Relaxed structures: AuZnGe

Films of AuZnGe with (110) faces were cut to different thicknesses. Each has the bulk's composition, and bare surfaces. Indices refer to the conventional cell of the ordered crystal (F-43m). The in-plane lattice was held at the bulk's, and all atoms relaxed.

The (110) surface of AuZnGe (F-43m), 4.3 Å film, relaxed in r2SCAN:
6
Lattice="6.0759 0 0 0 4.2963 0 0 0 15.1395" pbc="T T F"
Ge 1.608 0 6.451
Au 3.081 2.148 6.57
Zn 4.425 0 6.68
Zn 1.387 2.148 8.46
Au 0.043 0 8.57
Ge 4.646 2.148 8.688

The (110) surface of AuZnGe (F-43m), 4.3 Å film, relaxed in PBEsol:
6
Lattice="6.0505 0 0 0 4.2783 0 0 0 15.1395" pbc="T T F"
Ge 1.592 0 6.474
Au 3.058 2.139 6.556
Zn 4.427 0 6.651
Zn 1.401 2.139 8.488
Au 0.032 0 8.584
Ge 4.617 2.139 8.666

The (110) surface of AuZnGe (F-43m), 6.4 Å film, relaxed in r2SCAN:
9
Lattice="6.0759 0 0 0 4.2963 0 0 0 17.279" pbc="T T F"
Ge 1.581 0 6.341
Au 2.956 2.148 6.489
Zn 4.405 0 6.805
Au 0.217 0 8.639
Zn 1.545 2.148 8.639
Ge 4.658 2.148 8.639
Zn 4.405 0 10.474
Au 2.956 2.148 10.79
Ge 1.581 0 10.938

The (110) surface of AuZnGe (F-43m), 6.4 Å film, relaxed in PBEsol:
9
Lattice="6.0505 0 0 0 4.2783 0 0 0 17.279" pbc="T T F"
Ge 1.559 0 6.371
Au 2.95 2.139 6.493
Zn 4.41 0 6.772
Au 0.201 0 8.639
Zn 1.549 2.139 8.639
Ge 4.616 2.139 8.639
Zn 4.41 0 10.507
Au 2.95 2.139 10.786
Ge 1.559 0 10.908

The (110) surface of AuZnGe (F-43m), 8.6 Å film, relaxed in r2SCAN:
12
Lattice="6.0759 0 0 0 4.2963 0 0 0 19.4185" pbc="T T F"
Ge 1.58 0 6.242
Au 2.856 2.148 6.563
Zn 4.206 0 7.036
Au 0.249 0 8.523
Ge 4.656 2.148 8.606
Zn 1.643 2.148 8.844
Zn 4.681 0 10.575
Ge 1.618 0 10.813
Au 3.287 2.148 10.896
Zn 1.168 2.148 12.383
Au 5.894 0 12.856
Ge 4.618 2.148 13.177

The (110) surface of AuZnGe (F-43m), 8.6 Å film, relaxed in PBEsol:
12
Lattice="6.0505 0 0 0 4.2783 0 0 0 19.4185" pbc="T T F"
Ge 1.555 0 6.288
Au 2.857 2.139 6.564
Zn 4.23 0 6.965
Au 0.222 0 8.542
Ge 4.632 2.139 8.617
Zn 1.631 2.139 8.825
Zn 4.656 0 10.593
Ge 1.607 0 10.801
Au 3.247 2.139 10.877
Zn 1.204 2.139 12.453
Au 5.882 0 12.854
Ge 4.58 2.139 13.131

The (110) surface of AuZnGe (F-43m), 10.7 Å film, relaxed in r2SCAN:
15
Lattice="6.0759 0 0 0 4.2963 0 0 0 21.558" pbc="T T F"
Ge 1.515 0 6.234
Au 2.806 2.148 6.525
Zn 4.147 0 7.002
Au 0.179 0 8.513
Ge 4.652 2.148 8.573
Zn 1.579 2.148 8.813
Ge 1.629 0 10.779
Zn 4.835 0 10.779
Au 3.273 2.148 10.779
Zn 1.579 2.148 12.745
Au 0.179 0 13.045
Ge 4.652 2.148 12.985
Zn 4.147 0 14.556
Au 2.806 2.148 15.033
Ge 1.515 0 15.324

The (110) surface of AuZnGe (F-43m), 10.7 Å film, relaxed in PBEsol:
15
Lattice="6.0505 0 0 0 4.2783 0 0 0 21.558" pbc="T T F"
Ge 1.498 0 6.27
Au 2.806 2.139 6.532
Zn 4.155 0 6.976
Au 0.171 0 8.531
Ge 4.63 2.139 8.589
Zn 1.577 2.139 8.799
Ge 1.621 0 10.779
Zn 4.796 0 10.779
Au 3.238 2.139 10.779
Zn 1.577 2.139 12.759
Au 0.171 0 13.027
Ge 4.63 2.139 12.969
Zn 4.155 0 14.582
Au 2.806 2.139 15.026
Ge 1.498 0 15.288
